Relaxed structures: Ti3Cu4

In Ti3Cu4, one Ti atom in 15 (10-fold site) was replaced by Mg, Sc or Cd. All runs used one cell of 35 atoms, in which the atoms and the lattice relaxed.

Ti3Cu4 (I4/mmm), spin-polarized, relaxed in r2SCAN+rVV10:
{"group": "I4/mmm", "cell": {"a": 3.103, "c": 19.721}, "sites": [["Cu", "4e", 0, 0, 0.1342], ["Cu", "4e", 0, 0, 0.4294], ["Ti", "2a", 0, 0, 0], ["Ti", "4e", 0, 0, 0.2929]]}

Mg substituting for Ti (10-fold site) in Ti3Cu4 (I4/mmm), 1 in 15, spin-polarized, relaxed in r2SCAN:
{"group": "I4/m", "cell": {"a": 6.965, "c": 19.812}, "sites": [["Cu", "4e", 0, 0, 0.1339], ["Cu", "4e", 0, 0, 0.4299], ["Cu", "16i", 0.0998, 0.3099, 0.0703], ["Cu", "16i", 0.104, 0.2982, 0.3654], ["Mg", "2a", 0, 0, 0], ["Ti", "4e", 0, 0, 0.2924], ["Ti", "8h", 0.1064, 0.2984, 0.5], ["Ti", "16i", 0.0997, 0.3004, 0.2071]]}

Mg substituting for Ti (10-fold site) in Ti3Cu4 (I4/mmm), 1 in 15, spin-polarized, relaxed in PBEsol:
{"group": "I4/m", "cell": {"a": 6.933, "c": 19.638}, "sites": [["Cu", "4e", 0, 0, 0.1344], ["Cu", "4e", 0, 0, 0.4303], ["Cu", "16i", 0.0999, 0.3103, 0.0703], ["Cu", "16i", 0.1042, 0.2978, 0.3651], ["Mg", "2a", 0, 0, 0], ["Ti", "4e", 0, 0, 0.2922], ["Ti", "8h", 0.107, 0.2987, 0.5], ["Ti", "16i", 0.0996, 0.3005, 0.2072]]}

Mg substituting for Ti (10-fold site) in Ti3Cu4 (I4/mmm), 1 in 15, spin-polarized, relaxed in r2SCAN+rVV10:
{"group": "I4/m", "cell": {"a": 6.94, "c": 19.749}, "sites": [["Cu", "4e", 0, 0, 0.1338], ["Cu", "4e", 0, 0, 0.4299], ["Cu", "16i", 0.0998, 0.3096, 0.0703], ["Cu", "16i", 0.1038, 0.2981, 0.3655], ["Mg", "2a", 0, 0, 0], ["Ti", "4e", 0, 0, 0.2924], ["Ti", "8h", 0.1064, 0.2985, 0.5], ["Ti", "16i", 0.0997, 0.3004, 0.207]]}

Sc substituting for Ti (10-fold site) in Ti3Cu4 (I4/mmm), 1 in 15, spin-polarized, relaxed in r2SCAN:
{"group": "I4/m", "cell": {"a": 6.99, "c": 19.823}, "sites": [["Cu", "4e", 0, 0, 0.1359], ["Cu", "4e", 0, 0, 0.4285], ["Cu", "16i", 0.0997, 0.3092, 0.0713], ["Cu", "16i", 0.1046, 0.2985, 0.3652], ["Sc", "2a", 0, 0, 0], ["Ti", "4e", 0, 0, 0.2925], ["Ti", "8h", 0.1002, 0.2962, 0.5], ["Ti", "16i", 0.0997, 0.3008, 0.2073]]}

Sc substituting for Ti (10-fold site) in Ti3Cu4 (I4/mmm), 1 in 15, spin-polarized, relaxed in PBEsol:
{"group": "I4/m", "cell": {"a": 6.962, "c": 19.614}, "sites": [["Cu", "4e", 0, 0, 0.1359], ["Cu", "4e", 0, 0, 0.4291], ["Cu", "16i", 0.0999, 0.3106, 0.0709], ["Cu", "16i", 0.105, 0.298, 0.3649], ["Sc", "2a", 0, 0, 0], ["Ti", "4e", 0, 0, 0.2924], ["Ti", "8h", 0.1018, 0.2966, 0.5], ["Ti", "16i", 0.0996, 0.3009, 0.2074]]}

Sc substituting for Ti (10-fold site) in Ti3Cu4 (I4/mmm), 1 in 15, spin-polarized, relaxed in r2SCAN+rVV10:
{"group": "I4/m", "cell": {"a": 6.965, "c": 19.759}, "sites": [["Cu", "4e", 0, 0, 0.1358], ["Cu", "4e", 0, 0, 0.4285], ["Cu", "16i", 0.0997, 0.3091, 0.0713], ["Cu", "16i", 0.1045, 0.2984, 0.3652], ["Sc", "2a", 0, 0, 0], ["Ti", "4e", 0, 0, 0.2925], ["Ti", "8h", 0.1003, 0.2962, 0.5], ["Ti", "16i", 0.0997, 0.3008, 0.2073]]}

Cd substituting for Ti (10-fold site) in Ti3Cu4 (I4/mmm), 1 in 15, spin-polarized, relaxed in r2SCAN:
{"group": "I4/m", "cell": {"a": 6.968, "c": 19.88}, "sites": [["Cd", "2a", 0, 0, 0], ["Cu", "4e", 0, 0, 0.1344], ["Cu", "4e", 0, 0, 0.4302], ["Cu", "16i", 0.0998, 0.3164, 0.0711], ["Cu", "16i", 0.1053, 0.296, 0.3651], ["Ti", "4e", 0, 0, 0.292], ["Ti", "8h", 0.1104, 0.2972, 0.5], ["Ti", "16i", 0.0995, 0.3009, 0.2072]]}

Cd substituting for Ti (10-fold site) in Ti3Cu4 (I4/mmm), 1 in 15, spin-polarized, relaxed in PBEsol:
{"group": "I4/m", "cell": {"a": 6.935, "c": 19.704}, "sites": [["Cd", "2a", 0, 0, 0], ["Cu", "4e", 0, 0, 0.1347], ["Cu", "4e", 0, 0, 0.4305], ["Cu", "16i", 0.0998, 0.3163, 0.0711], ["Cu", "16i", 0.1053, 0.2957, 0.3647], ["Ti", "4e", 0, 0, 0.2917], ["Ti", "8h", 0.111, 0.2976, 0.5], ["Ti", "16i", 0.0994, 0.301, 0.2074]]}

Cd substituting for Ti (10-fold site) in Ti3Cu4 (I4/mmm), 1 in 15, spin-polarized, relaxed in r2SCAN+rVV10:
{"group": "I4/m", "cell": {"a": 6.942, "c": 19.817}, "sites": [["Cd", "2a", 0, 0, 0], ["Cu", "4e", 0, 0, 0.1342], ["Cu", "4e", 0, 0, 0.4302], ["Cu", "16i", 0.0998, 0.3159, 0.0711], ["Cu", "16i", 0.1052, 0.296, 0.3652], ["Ti", "4e", 0, 0, 0.292], ["Ti", "8h", 0.1104, 0.2974, 0.5], ["Ti", "16i", 0.0995, 0.3009, 0.2072]]}
